Relaxed structures: YbNi2Si2

One point defect at a time was put into YbNi2Si2: Si vacancy; Yb vacancy. The perfect cell has 25 atoms. Its lattice was held, and the atoms relaxed.

YbNi2Si2 (I4/mmm), relaxed in r2SCAN:
{"group": "I4/mmm", "cell": {"a": 3.917, "c": 9.557}, "sites": [["Ni", "4d", 0, 0.5, 0.25], ["Si", "4e", 0, 0, 0.3724], ["Yb", "2a", 0, 0, 0]]}

YbNi2Si2 (I4/mmm), relaxed in PBEsol:
{"group": "I4/mmm", "cell": {"a": 3.886, "c": 9.542}, "sites": [["Ni", "4d", 0, 0.5, 0.25], ["Si", "4e", 0, 0, 0.3734], ["Yb", "2a", 0, 0, 0]]}

A neutral Si vacancy in YbNi2Si2 (I4/mmm), 25-atom cell, relaxed in r2SCAN:
{"group": "I4", "cell": {"a": 8.759, "c": 9.557}, "sites": [["Ni", "4b", 0, 0.5, 0.3512], ["Ni", "8c", 0.0999, 0.1984, 0.3523], ["Ni", "8c", 0.1007, 0.2047, 0.8481], ["Si", "2a", 0, 0, 0.9596], ["Si", "8c", 0.098, 0.7011, 0.4731], ["Si", "8c", 0.1025, 0.6986, 0.728], ["Yb", "2a", 0, 0, 0.6009], ["Yb", "8c", 0.0975, 0.7065, 0.1012]]}

A neutral Si vacancy in YbNi2Si2 (I4/mmm), 25-atom cell, relaxed in PBEsol:
{"group": "I4", "cell": {"a": 8.689, "c": 9.542}, "sites": [["Ni", "4b", 0, 0.5, 0.3512], ["Ni", "8c", 0.0972, 0.1926, 0.3491], ["Ni", "8c", 0.0994, 0.2044, 0.8492], ["Si", "2a", 0, 0, 0.9661], ["Si", "8c", 0.098, 0.7014, 0.4739], ["Si", "8c", 0.1041, 0.6985, 0.7279], ["Yb", "2a", 0, 0, 0.6023], ["Yb", "8c", 0.0982, 0.7049, 0.1006]]}

A neutral Yb vacancy in YbNi2Si2 (I4/mmm), 25-atom cell, relaxed in r2SCAN:
{"group": "I4/m", "cell": {"a": 8.759, "c": 9.557}, "sites": [["Ni", "4d", 0, 0.5, 0.25], ["Ni", "16i", 0.1008, 0.2005, 0.2516], ["Si", "4e", 0, 0, 0.3727], ["Si", "16i", 0.0985, 0.7033, 0.1277], ["Yb", "8h", 0.1001, 0.6984, 0.5]]}

A neutral Yb vacancy in YbNi2Si2 (I4/mmm), 25-atom cell, relaxed in PBEsol:
{"group": "I4/m", "cell": {"a": 8.689, "c": 9.542}, "sites": [["Ni", "4d", 0, 0.5, 0.25], ["Ni", "16i", 0.101, 0.2007, 0.252], ["Si", "4e", 0, 0, 0.3738], ["Si", "16i", 0.0982, 0.7037, 0.1267], ["Yb", "8h", 0.0997, 0.6984, 0.5]]}
